Relaxed structures: Ga2Al4N3P3

One point defect at a time was put into Ga2Al4N3P3: N vacancy (site 1 of 3); Ga vacancy (3-fold site); Cu interstitial. The perfect cell has 48 atoms. Its lattice was held, and the atoms relaxed.

Ga2Al4N3P3 (P3m1), relaxed in r2SCAN+D3(BJ):
{"group": "P3m1", "cell": {"a": 3.486, "c": 17.051}, "sites": [["Al", "1b", "1/3", "2/3", 0.2113], ["Al", "1b", "1/3", "2/3", 0.4856], ["Al", "1c", "2/3", "1/3", 0.0151], ["Al", "1c", "2/3", "1/3", 0.3494], ["Ga", "1b", "1/3", "2/3", 0.8215], ["Ga", "1c", "2/3", "1/3", 0.6267], ["N", "1b", "1/3", "2/3", 0.3218], ["N", "1b", "1/3", "2/3", 0.5954], ["N", "1c", "2/3", "1/3", 0.4583], ["P", "1b", "1/3", "2/3", 0.9575], ["P", "1c", "2/3", "1/3", 0.1525], ["P", "1c", "2/3", "1/3", 0.7649]]}

A neutral N vacancy (site 1 of 3) in Ga2Al4N3P3 (P3m1), 48-atom cell, relaxed in r2SCAN:
{"group": "P3m1", "cell": {"a": 7.003, "c": 17.109}, "sites": [["Al", "1a", 0, 0, 0.2351], ["Al", "1a", 0, 0, 0.4842], ["Al", "1b", "1/3", "2/3", 0.0157], ["Al", "1b", "1/3", "2/3", 0.3467], ["Al", "3d", 0.0034, 0.5017, 0.4837], ["Al", "3d", 0.3303, 0.1652, 0.0176], ["Al", "3d", 0.3548, 0.1774, 0.3459], ["Al", "3d", 0.5019, 0.0039, 0.2093], ["Ga", "1a", 0, 0, 0.821], ["Ga", "1b", "1/3", "2/3", 0.6265], ["Ga", "3d", 0.3336, 0.1668, 0.6261], ["Ga", "3d", 0.5001, 0.0002, 0.8227], ["N", "1a", 0, 0, 0.5939], ["N", "1b", "1/3", "2/3", 0.4558], ["N", "3d", 0.0002, 0.5001, 0.5936], ["N", "3d", 0.3308, 0.1654, 0.4551], ["N", "3d", 0.5017, 0.0034, 0.3203], ["P", "1a", 0, 0, 0.957], ["P", "1b", "1/3", "2/3", 0.1536], ["P", "1b", "1/3", "2/3", 0.7654], ["P", "3d", 0.3185, 0.1593, 0.156], ["P", "3d", 0.3344, 0.1672, 0.7647], ["P", "3d", 0.5009, 0.0018, 0.9593]]}

A neutral N vacancy (site 1 of 3) in Ga2Al4N3P3 (P3m1), 48-atom cell, relaxed in PBEsol:
{"group": "P3m1", "cell": {"a": 6.988, "c": 17.119}, "sites": [["Al", "1a", 0, 0, 0.2374], ["Al", "1a", 0, 0, 0.4842], ["Al", "1b", "1/3", "2/3", 0.0157], ["Al", "1b", "1/3", "2/3", 0.3463], ["Al", "3d", 0.0036, 0.5018, 0.4833], ["Al", "3d", 0.3296, 0.1648, 0.018], ["Al", "3d", 0.3552, 0.1776, 0.346], ["Al", "3d", 0.5022, 0.0045, 0.2095], ["Ga", "1a", 0, 0, 0.8204], ["Ga", "1b", "1/3", "2/3", 0.6259], ["Ga", "3d", 0.3338, 0.1669, 0.6256], ["Ga", "3d", 0.5, 0.0001, 0.8229], ["N", "1a", 0, 0, 0.5943], ["N", "1b", "1/3", "2/3", 0.4559], ["N", "3d", 0.0002, 0.5001, 0.5937], ["N", "3d", 0.3306, 0.1653, 0.4555], ["N", "3d", 0.5013, 0.0026, 0.3208], ["P", "1a", 0, 0, 0.9559], ["P", "1b", "1/3", "2/3", 0.1533], ["P", "1b", "1/3", "2/3", 0.7649], ["P", "3d", 0.3156, 0.1578, 0.1562], ["P", "3d", 0.335, 0.1675, 0.7641], ["P", "3d", 0.5012, 0.0023, 0.9589]]}

A neutral N vacancy (site 1 of 3) in Ga2Al4N3P3 (P3m1), 48-atom cell, relaxed in r2SCAN+D3(BJ):
{"group": "P3m1", "cell": {"a": 6.973, "c": 17.051}, "sites": [["Al", "1a", 0, 0, 0.2361], ["Al", "1a", 0, 0, 0.4842], ["Al", "1b", "1/3", "2/3", 0.0156], ["Al", "1b", "1/3", "2/3", 0.3465], ["Al", "3d", 0.0035, 0.5017, 0.4836], ["Al", "3d", 0.33, 0.165, 0.0177], ["Al", "3d", 0.3543, 0.1772, 0.3458], ["Al", "3d", 0.502, 0.0039, 0.2092], ["Ga", "1a", 0, 0, 0.8209], ["Ga", "1b", "1/3", "2/3", 0.6265], ["Ga", "3d", 0.3337, 0.1669, 0.6261], ["Ga", "3d", 0.5001, 0.0002, 0.8229], ["N", "1a", 0, 0, 0.5941], ["N", "1b", "1/3", "2/3", 0.4558], ["N", "3d", 0.0002, 0.5001, 0.5936], ["N", "3d", 0.3306, 0.1653, 0.4551], ["N", "3d", 0.5015, 0.0029, 0.3204], ["P", "1a", 0, 0, 0.9566], ["P", "1b", "1/3", "2/3", 0.1532], ["P", "1b", "1/3", "2/3", 0.7653], ["P", "3d", 0.3176, 0.1588, 0.156], ["P", "3d", 0.3346, 0.1673, 0.7645], ["P", "3d", 0.501, 0.002, 0.9592]]}

A neutral Ga vacancy (3-fold site) in Ga2Al4N3P3 (P3m1), 48-atom cell, spin-polarized, relaxed in r2SCAN:
{"group": "P3m1", "cell": {"a": 7.003, "c": 17.109}, "sites": [["Al", "1a", 0, 0, 0.017], ["Al", "1a", 0, 0, 0.3519], ["Al", "1c", "2/3", "1/3", 0.2091], ["Al", "1c", "2/3", "1/3", 0.4865], ["Al", "3d", 0.0028, 0.5014, 0.0154], ["Al", "3d", 0.1664, 0.3328, 0.2117], ["Al", "3d", 0.1687, 0.3374, 0.4864], ["Al", "3d", 0.5015, 0.0031, 0.3492], ["Ga", "1c", "2/3", "1/3", 0.8247], ["Ga", "3d", 0.0006, 0.5003, 0.6293], ["Ga", "3d", 0.1572, 0.3144, 0.8212], ["N", "1a", 0, 0, 0.4612], ["N", "1c", "2/3", "1/3", 0.3187], ["N", "1c", "2/3", "1/3", 0.5969], ["N", "3d", 0.166, 0.332, 0.3216], ["N", "3d", 0.1953, 0.3906, 0.5936], ["N", "3d", 0.5027, 0.0054, 0.4568], ["P", "1a", 0, 0, 0.1531], ["P", "1a", 0, 0, 0.7485], ["P", "1c", "2/3", "1/3", 0.9597], ["P", "3d", 0.0015, 0.5008, 0.7677], ["P", "3d", 0.0019, 0.501, 0.1522], ["P", "3d", 0.1655, 0.331, 0.9571]]}

A neutral Ga vacancy (3-fold site) in Ga2Al4N3P3 (P3m1), 48-atom cell, spin-polarized, relaxed in PBEsol:
{"group": "P3m1", "cell": {"a": 6.988, "c": 17.119}, "sites": [["Al", "1a", 0, 0, 0.0177], ["Al", "1a", 0, 0, 0.3523], ["Al", "1c", "2/3", "1/3", 0.2099], ["Al", "1c", "2/3", "1/3", 0.4872], ["Al", "3d", 0.0036, 0.5018, 0.015], ["Al", "3d", 0.1668, 0.3337, 0.2126], ["Al", "3d", 0.1677, 0.3354, 0.4879], ["Al", "3d", 0.5013, 0.0026, 0.3502], ["Ga", "1c", "2/3", "1/3", 0.8238], ["Ga", "3d", 0.0021, 0.5011, 0.6281], ["Ga", "3d", 0.1556, 0.3113, 0.8198], ["N", "1a", 0, 0, 0.4613], ["N", "1c", "2/3", "1/3", 0.3194], ["N", "1c", "2/3", "1/3", 0.5977], ["N", "3d", 0.1664, 0.3327, 0.3223], ["N", "3d", 0.1926, 0.3853, 0.5948], ["N", "3d", 0.5028, 0.0057, 0.4579], ["P", "1a", 0, 0, 0.1534], ["P", "1a", 0, 0, 0.7441], ["P", "1c", "2/3", "1/3", 0.9588], ["P", "3d", 0.002, 0.501, 0.1515], ["P", "3d", 0.0022, 0.5011, 0.7669], ["P", "3d", 0.1649, 0.3298, 0.9558]]}

A neutral Ga vacancy (3-fold site) in Ga2Al4N3P3 (P3m1), 48-atom cell, spin-polarized, relaxed in r2SCAN+D3(BJ):
{"group": "P3m1", "cell": {"a": 6.973, "c": 17.051}, "sites": [["Al", "1a", 0, 0, 0.0171], ["Al", "1a", 0, 0, 0.3519], ["Al", "1c", "2/3", "1/3", 0.2091], ["Al", "1c", "2/3", "1/3", 0.4865], ["Al", "3d", 0.0033, 0.5016, 0.0153], ["Al", "3d", 0.1665, 0.3329, 0.2118], ["Al", "3d", 0.1685, 0.337, 0.4866], ["Al", "3d", 0.5015, 0.0029, 0.3492], ["Ga", "1c", "2/3", "1/3", 0.8251], ["Ga", "3d", 0.1566, 0.3132, 0.8208], ["Ga", "3d", 0.5001, 0.0001, 0.6295], ["N", "1a", 0, 0, 0.4614], ["N", "1c", "2/3", "1/3", 0.3188], ["N", "1c", "2/3", "1/3", 0.5971], ["N", "3d", 0.166, 0.3321, 0.3217], ["N", "3d", 0.1947, 0.3893, 0.594], ["N", "3d", 0.5027, 0.0053, 0.457], ["P", "1a", 0, 0, 0.153], ["P", "1a", 0, 0, 0.7469], ["P", "1c", "2/3", "1/3", 0.9599], ["P", "3d", 0.0014, 0.5007, 0.7677], ["P", "3d", 0.002, 0.501, 0.152], ["P", "3d", 0.1653, 0.3307, 0.9567]]}

A neutral Cu interstitial in Ga2Al4N3P3 (P3m1), 48-atom cell, relaxed in r2SCAN:
49
Lattice="7.0033 0 0 -3.5016 6.065 0 0 0 17.1093" pbc="T T T"
Al 0.02 2.031 0.274
Al 3.536 1.988 0.288
Al -1.662 5.103 0.263
Al 1.742 5.097 0.288
P 0.004 2.021 2.618
P 3.5 2.008 2.631
P -1.745 5.055 2.613
P 1.74 5.055 2.631
Al 1.747 0.999 3.63
Al 5.257 1.011 3.625
Al -0.01 4.041 3.63
Al 3.503 4.042 3.605
N 1.738 1 5.513
N 5.257 1.011 5.506
N -0.013 4.033 5.513
N 3.495 4.037 5.49
Al -0.006 2.015 5.947
Al 3.498 2.018 5.937
Al 1.749 5.049 5.937
Al -1.774 5.038 5.952
N -0.006 2.016 7.81
N 3.497 2 7.792
N -1.777 5.036 7.817
N 1.732 5.057 7.792
Al 1.741 0.999 8.216
Al 5.236 0.999 8.223
Al -0.013 4.037 8.216
Al 3.473 4.024 8.241
N 1.765 1.013 10.11
N 5.231 0.996 10.114
N 3.221 3.879 10.068
N 0.011 4.05 10.11
Ga 3.469 1.946 10.592
Ga -0.026 2.004 10.624
Ga 1.671 5.06 10.592
Ga -1.411 5.247 10.709
Cu 3.839 4.235 11.844
P -0.005 2.016 13.001
P 3.55 2.097 13.073
P 1.843 5.054 13.073
P -1.623 5.125 13.196
Ga 5.274 1.021 14.02
Ga 1.761 1.133 14.04
Ga 0.113 3.987 14.04
Ga 3.578 4.085 14.264
P 1.773 1.049 16.371
P 5.286 1.028 16.358
P 0.047 4.039 16.371
P 3.54 4.063 16.551

A neutral Cu interstitial in Ga2Al4N3P3 (P3m1), 48-atom cell, relaxed in PBEsol:
49
Lattice="6.9882 0 0 -3.4941 6.052 0 0 0 17.1191" pbc="T T T"
Al 0.011 2.021 0.292
Al 3.526 1.973 0.291
Al -1.623 5.113 0.264
Al 1.727 5.089 0.291
P 0.005 2.017 2.635
P 3.49 2.001 2.633
P -1.743 5.043 2.61
P 1.733 5.044 2.633
Al 5.242 1.007 3.643
Al 3.495 4.033 3.617
Al 1.747 0.991 3.651
Al -0.013 4.039 3.651
N 1.736 1 5.542
N 5.246 1.009 5.532
N -0.011 4.025 5.542
N 3.489 4.029 5.51
Al 3.492 2.017 5.935
Al 1.748 5.038 5.935
Al -0.005 2.012 5.954
Al -1.767 5.029 5.952
N -0.004 2.012 7.831
N 3.493 2.001 7.801
N -1.768 5.028 7.828
N 1.734 5.047 7.801
Al 1.744 0.999 8.21
Al 5.225 0.997 8.215
Al -0.008 4.033 8.21
Al 3.472 4.02 8.239
N 1.757 1.01 10.113
N 5.217 0.992 10.117
N 3.242 3.886 10.082
N 0.008 4.039 10.113
Ga 3.464 1.943 10.589
Ga -0.026 1.999 10.605
Ga 1.67 5.05 10.589
Ga -1.448 5.213 10.686
Cu 3.808 4.213 11.883
P -0.033 1.995 12.971
P 3.533 2.105 13.07
P 1.845 5.029 13.07
P -1.601 5.125 13.185
Ga 5.241 1.006 14.021
Ga 1.74 1.146 14.033
Ga 0.117 3.956 14.033
Ga 3.593 4.089 14.299
P 5.274 1.025 16.346
P 1.758 1.062 16.355
P 0.054 4.014 16.355
P 3.55 4.064 16.585

A neutral Cu interstitial in Ga2Al4N3P3 (P3m1), 48-atom cell, relaxed in r2SCAN+D3(BJ):
49
Lattice="6.9726 0 0 -3.4863 6.0384 0 0 0 17.0508" pbc="T T T"
Al 0.02 2.021 0.276
Al 3.521 1.977 0.288
Al -1.649 5.084 0.264
Al 1.732 5.077 0.288
P 0.004 2.012 2.611
P 3.483 1.999 2.622
P -1.738 5.032 2.602
P 1.732 5.032 2.622
Al 1.74 0.993 3.622
Al 5.232 1.005 3.615
Al -0.011 4.025 3.622
Al 3.487 4.024 3.596
N 1.729 0.997 5.502
N 5.235 1.007 5.49
N -0.013 4.014 5.502
N 3.478 4.018 5.478
Al -0.007 2.006 5.932
Al 3.484 2.008 5.913
Al -1.765 5.017 5.927
Al 1.74 5.028 5.913
N -0.005 2.008 7.794
N 3.482 1.992 7.766
N -1.769 5.015 7.789
N 1.725 5.035 7.766
Al 1.735 0.994 8.186
Al 5.213 0.994 8.19
Al -0.013 4.021 8.186
Al 3.46 4.008 8.209
N 3.215 3.866 10.034
N 1.753 1.01 10.079
N 5.207 0.991 10.081
N 0.01 4.029 10.079
Ga 3.455 1.94 10.555
Ga -0.026 1.995 10.58
Ga 1.667 5.038 10.555
Ga -1.409 5.222 10.672
Cu 3.82 4.216 11.809
P -0.01 2.004 12.941
P 3.531 2.087 13.02
P 1.832 5.03 13.02
P -1.608 5.108 13.146
Ga 5.248 1.014 13.974
Ga 1.748 1.134 13.995
Ga 0.115 3.962 13.995
Ga 3.564 4.068 14.222
P 1.763 1.047 16.308
P 5.265 1.024 16.294
P 0.048 4.019 16.308
P 3.527 4.046 16.496
